Computed properties of Fe6IrPdAl8 (I4/mmm)

This crystal was derived from Fe3PtAl4 (P4/mmm) by replacing 50% of the Pt by Ir in an ordered pattern, then replacing Pt by Pd.

How was it computed?
PBEsol: plane-wave DFT (VASP), gave the structure
PET-OMat-S: machine-learned potential, relaxed for itself

Computing times, on virtual CPUs of a shared Intel Xeon server
Method | k-points | One run
PBEsol (VASP) | 6×6×6 | not given
TPSS (VASP) | 6×6×6 | not given
PET-OMat-S | n/a | under 1 s on 1 CPU
PBEsol+DMFT (w2dynamics) | 6×6×6 | 14 min on 16 CPUs
One run is the wall time to compute the 16-atom cell from scratch, at fixed geometry with those k-points, plus any analysis of its bands, orbitals and charges, which differs between methods. DMFT's k-points and times are for primitive cells, which can have fewer atoms, and one run covers its bands and all the iterations of its loop.

A machine-learned potential finds that this structure, once disturbed, distorts and gains at least 6 meV per atom. The anisotropy is the energy with the spins across an axis, as a mean over such directions, less that with them along it. Here that axis is the crystal's main axis of symmetry. It is the spin-orbit part alone, with no dipolar or shape energy, for a perfectly ordered crystal at 0 K, from the magnetic force theorem on a finer k-mesh than the one listed (in the first method, 12×12×12). In tests on 17 metals, PBEsol gave the measured sign for 16, but came within a factor of two for only 10. Bulk Fe6IrPdAl8 was computed with parallel spins. At its relaxed geometry under PBEsol, one antiparallel start ends about 40 meV per magnetic atom higher, and no other order was tried.

Where are the atoms?
data_Fe6IrPdAl8
_symmetry_space_group_name_H-M 'I4/mmm'
_symmetry_Int_Tables_number 139
_cell_length_a 5.792
_cell_length_b 5.792
_cell_length_c 11.499
_cell_angle_alpha 90
_cell_angle_beta 90
_cell_angle_gamma 90
loop_
_atom_site_label
_atom_site_fract_x
_atom_site_fract_y
_atom_site_fract_z
Al1 0.2524 0.2524 0.1309
Fe1 0 0.5 0.25
Fe2 0 0.5 0
Fe3 0 0 0.2474
Ir1 0 0 0.5
Pd1 0 0 0

What does the calculation predict?
Property | PBEsol | PET-OMat-S
Formation energy (eV/atom) | −0.511 | −0.475
Spin moment per atom (μB) | 0.20 | n/a
Volume per atom (Å³) | 12.06 | 12.43
Magnetocrystalline anisotropy (positive for an easy axis), in meV/atom | −0.029 | n/a

It has no band gap in PBEsol, and the states at the Fermi level are mainly Fe d. LDA in the program GPAW has no result, as it didn't converge within the allowed steps. Dynamical mean-field theory (PBEsol+DMFT in w2dynamics; U = 6.6 eV and J = 0.82 eV on Fe d; U = 5.1 eV and J = 0.7 eV on Pd d) describes the paramagnet at 600 K. Such results depend on U and J. The paramagnet is a Fermi liquid. It has a mass enhancement of 1.7 and unscreened d moments of up to 0.8 μB.

What is known of its stability?
At 0 K, PET-OMat-S finds it unstable, with imaginary vibration at the zone centre (down to 151i cm⁻¹).